Relaxed structures: Hf3TiO8

Biaxial strain was applied to Hf3TiO8 in the (100) plane. Positive strain is tensile. Indices refer to the conventional cell of the ordered crystal (P2/m). On the tetragonal axes of the simpler crystal in which Ti and Hf aren't told apart, (100) is of the type {100}. The atoms and the rest of the lattice relaxed, so that the only stress is the imposed one.

Hf3TiO8 (P2/m), unstable to distortion according to a learned potential, relaxed in PBE (Quantum ESPRESSO):
{"group": "P2/m", "cell": {"a": 4.808, "b": 3.186, "c": 9.624, "beta": 90.35}, "sites": [["Hf", "1e", 0.5, 0.5, 0], ["Hf", "2m", 0.0017, 0, 0.258], ["O", "2m", 0.3033, 0, 0.0997], ["O", "2m", 0.3146, 0, 0.5916], ["O", "2n", 0.1929, 0.5, 0.8427], ["O", "2n", 0.2067, 0.5, 0.3565], ["Ti", "1h", 0.5, 0.5, 0.5]]}

Hf3TiO8 (P2/m), unstable to distortion according to a learned potential, relaxed in SCAN (VASP):
{"group": "P2/m", "cell": {"a": 4.74, "b": 3.146, "c": 9.491, "beta": 90.31}, "sites": [["Hf", "1e", 0.5, 0.5, 0], ["Hf", "2m", 0.0017, 0, 0.2573], ["O", "2m", 0.303, 0, 0.0996], ["O", "2m", 0.3135, 0, 0.5925], ["O", "2n", 0.1934, 0.5, 0.8433], ["O", "2n", 0.2055, 0.5, 0.3558], ["Ti", "1h", 0.5, 0.5, 0.5]]}

Hf3TiO8 (P2/m), -0.5% biaxial strain in the (100) plane, relaxed in PBE (Quantum ESPRESSO):
{"group": "P2/m", "cell": {"a": 4.837, "b": 3.17, "c": 9.576, "beta": 90.32}, "sites": [["Hf", "1e", 0.5, 0.5, 0], ["Hf", "2m", 0.0016, 0, 0.258], ["O", "2m", 0.3041, 0, 0.1004], ["O", "2m", 0.3162, 0, 0.5925], ["O", "2n", 0.1921, 0.5, 0.8435], ["O", "2n", 0.2053, 0.5, 0.3574], ["Ti", "1h", 0.5, 0.5, 0.5]]}

Hf3TiO8 (P2/m), -0.5% biaxial strain in the (100) plane, relaxed in SCAN (VASP):
{"group": "P2/m", "cell": {"a": 4.77, "b": 3.13, "c": 9.443, "beta": 90.28}, "sites": [["Hf", "1e", 0.5, 0.5, 0], ["Hf", "2m", 0.0013, 0, 0.2573], ["O", "2m", 0.3041, 0, 0.1005], ["O", "2m", 0.3155, 0, 0.5935], ["O", "2n", 0.1925, 0.5, 0.8442], ["O", "2n", 0.2037, 0.5, 0.3569], ["Ti", "1h", 0.5, 0.5, 0.5]]}

Hf3TiO8 (P2/m), +0.5% biaxial strain in the (100) plane, relaxed in PBE (Quantum ESPRESSO):
{"group": "P2/m", "cell": {"a": 4.779, "b": 3.202, "c": 9.672, "beta": 90.38}, "sites": [["Hf", "1e", 0.5, 0.5, 0], ["Hf", "2m", 0.0018, 0, 0.258], ["O", "2m", 0.3027, 0, 0.099], ["O", "2m", 0.3132, 0, 0.5909], ["O", "2n", 0.1935, 0.5, 0.8421], ["O", "2n", 0.2078, 0.5, 0.3558], ["Ti", "1h", 0.5, 0.5, 0.5]]}

Hf3TiO8 (P2/m), +0.5% biaxial strain in the (100) plane, relaxed in SCAN (VASP):
{"group": "P2/m", "cell": {"a": 4.711, "b": 3.162, "c": 9.538, "beta": 90.33}, "sites": [["Hf", "1e", 0.5, 0.5, 0], ["Hf", "2m", 0.0019, 0, 0.2571], ["O", "2m", 0.3021, 0, 0.0986], ["O", "2m", 0.3115, 0, 0.5915], ["O", "2n", 0.1944, 0.5, 0.8425], ["O", "2n", 0.2071, 0.5, 0.3548], ["Ti", "1h", 0.5, 0.5, 0.5]]}

Hf3TiO8 (P2/m), +1% biaxial strain in the (100) plane, relaxed in PBE (Quantum ESPRESSO):
{"group": "P2/m", "cell": {"a": 4.751, "b": 3.218, "c": 9.72, "beta": 90.4}, "sites": [["Hf", "1e", 0.5, 0.5, 0], ["Hf", "2m", 0.002, 0, 0.258], ["O", "2m", 0.3022, 0, 0.0984], ["O", "2m", 0.3119, 0, 0.5902], ["O", "2n", 0.1939, 0.5, 0.8415], ["O", "2n", 0.2089, 0.5, 0.3552], ["Ti", "1h", 0.5, 0.5, 0.5]]}

Hf3TiO8 (P2/m), +1% biaxial strain in the (100) plane, relaxed in SCAN (VASP):
{"group": "P2/m", "cell": {"a": 4.681, "b": 3.178, "c": 9.586, "beta": 90.36}, "sites": [["Hf", "1e", 0.5, 0.5, 0], ["Hf", "2m", 0.002, 0, 0.2572], ["O", "2m", 0.3013, 0, 0.098], ["O", "2m", 0.3102, 0, 0.5908], ["O", "2n", 0.1952, 0.5, 0.8417], ["O", "2n", 0.2082, 0.5, 0.3541], ["Ti", "1h", 0.5, 0.5, 0.5]]}

Hf3TiO8 (P2/m), +1% biaxial strain in the (100) plane, other dimensions held, relaxed in PBE (Quantum ESPRESSO):
{"group": "P2/m", "cell": {"a": 4.808, "b": 3.218, "c": 9.72, "beta": 90.35}, "sites": [["Hf", "1e", 0.5, 0.5, 0], ["Hf", "2m", 0.002, 0, 0.2578], ["O", "2m", 0.3037, 0, 0.099], ["O", "2m", 0.3134, 0, 0.5909], ["O", "2n", 0.1926, 0.5, 0.8421], ["O", "2n", 0.2073, 0.5, 0.3557], ["Ti", "1h", 0.5, 0.5, 0.5]]}

Hf3TiO8 (P2/m), +1% biaxial strain in the (100) plane, other dimensions held, relaxed in SCAN (VASP):
{"group": "P2/m", "cell": {"a": 4.74, "b": 3.178, "c": 9.586, "beta": 90.31}, "sites": [["Hf", "1e", 0.5, 0.5, 0], ["Hf", "2m", 0.0019, 0, 0.257], ["O", "2m", 0.3031, 0, 0.0987], ["O", "2m", 0.3119, 0, 0.5916], ["O", "2n", 0.1935, 0.5, 0.8425], ["O", "2n", 0.2064, 0.5, 0.3547], ["Ti", "1h", 0.5, 0.5, 0.5]]}
